Relaxed structures: RhAlBr6

In RhAlBr6, every Al atom was replaced by Sc, Ga or In. Each began in the structure of RhAlBr6, and the atoms and the lattice relaxed within its symmetry.

RhAlBr6 (C2), relaxed in LDA (SIESTA):
{"group": "C2", "cell": {"a": 6.211, "b": 10.743, "c": 6.226, "beta": 108.28}, "sites": [["Al", "2a", 0, 0.9996, 0], ["Br", "4c", 0.2265, 0.1677, 0.2414], ["Br", "4c", 0.2468, 0.4925, 0.2389], ["Br", "4c", 0.2491, 0.3401, 0.7608], ["Rh", "2a", 0, 0.3334, 0]]}

RhScBr6 (C2), relaxed in rVV10 (our DFT code):
{"group": "C2", "cell": {"a": 6.492, "b": 11.206, "c": 6.536, "beta": 108.64}, "sites": [["Br", "4c", 0.2326, 0.1739, 0.2466], ["Br", "4c", 0.239, 0.4911, 0.2432], ["Br", "4c", 0.2396, 0.3352, 0.7588], ["Rh", "2a", 0, 0.3333, 0], ["Sc", "2a", 0, 0.0002, 0]]}

RhScBr6 (C2), relaxed in r2SCAN+D3(BJ) (our DFT code):
{"group": "C2", "cell": {"a": 6.454, "b": 11.149, "c": 6.568, "beta": 108.52}, "sites": [["Br", "4c", 0.2273, 0.1751, 0.2398], ["Br", "4c", 0.2376, 0.4885, 0.2371], ["Br", "4c", 0.2376, 0.3365, 0.7647], ["Rh", "2a", 0, 0.3333, 0], ["Sc", "2a", 0, 0.0002, 0]]}

RhGaBr6 (C2), relaxed in rVV10 (our DFT code):
{"group": "C2", "cell": {"a": 6.475, "b": 11.184, "c": 6.403, "beta": 108.67}, "sites": [["Br", "4c", 0.2251, 0.1706, 0.2425], ["Br", "4c", 0.2435, 0.4907, 0.2391], ["Br", "4c", 0.2442, 0.3391, 0.7619], ["Ga", "2a", 0, 0.9995, 0], ["Rh", "2a", 0, 0.3335, 0]]}

RhGaBr6 (C2), relaxed in r2SCAN+D3(BJ) (our DFT code):
{"group": "C2", "cell": {"a": 6.372, "b": 11.019, "c": 6.46, "beta": 108.29}, "sites": [["Br", "4c", 0.2206, 0.1699, 0.2345], ["Br", "4c", 0.2446, 0.4893, 0.2321], ["Br", "4c", 0.2455, 0.3411, 0.7684], ["Ga", "2a", 0, 0.9998, 0], ["Rh", "2a", 0, 0.3334, 0]]}

RhInBr6 (C2), relaxed in rVV10 (our DFT code):
{"group": "C2", "cell": {"a": 6.672, "b": 11.491, "c": 6.456, "beta": 109.4}, "sites": [["Br", "4c", 0.2299, 0.1786, 0.248], ["Br", "4c", 0.232, 0.3333, 0.7594], ["Br", "4c", 0.2326, 0.4882, 0.2448], ["In", "2a", 0, 0.9998, 0], ["Rh", "2a", 0, 0.3336, 0]]}

RhInBr6 (C2), relaxed in LDA (SIESTA):
{"group": "C2", "cell": {"a": 6.481, "b": 11.153, "c": 6.229, "beta": 109.29}, "sites": [["Br", "4c", 0.2304, 0.4889, 0.2472], ["Br", "4c", 0.2313, 0.332, 0.7562], ["Br", "4c", 0.2321, 0.1795, 0.2497], ["In", "2a", 0, 0.9995, 0], ["Rh", "2a", 0, 0.3337, 0]]}

RhScBr6 (C2), held on the lattice of RhAlBr6, relaxed in HSE06+D3 (VASP):
{"group": "C2", "cell": {"a": 6.326, "b": 10.954, "c": 6.633, "beta": 107.5}, "sites": [["Br", "4c", 0.228, 0.1756, 0.2369], ["Br", "4c", 0.233, 0.4896, 0.2352], ["Br", "4c", 0.2406, 0.3349, 0.7661], ["Rh", "2a", 0, 0.3333, 0], ["Sc", "2a", 0, 0.0002, 0]]}

RhScBr6 (C2), held on the lattice of RhAlBr6, relaxed in rVV10 (our DFT code):
{"group": "C2", "cell": {"a": 6.401, "b": 11.071, "c": 6.425, "beta": 108.39}, "sites": [["Br", "4c", 0.2372, 0.4932, 0.2479], ["Br", "4c", 0.2374, 0.1738, 0.251], ["Br", "4c", 0.242, 0.3332, 0.7544], ["Rh", "2a", 0, 0.3332, 0], ["Sc", "2a", 0, 0.0003, 0]]}

RhScBr6 (C2), held on the lattice of RhAlBr6, relaxed in r2SCAN+D3(BJ) (our DFT code):
{"group": "C2", "cell": {"a": 6.32, "b": 10.936, "c": 6.47, "beta": 108.15}, "sites": [["Br", "4c", 0.2341, 0.1749, 0.2452], ["Br", "4c", 0.2357, 0.4915, 0.2427], ["Br", "4c", 0.2404, 0.3337, 0.7595], ["Rh", "2a", 0, 0.3333, 0], ["Sc", "2a", 0, 0.0004, 0]]}
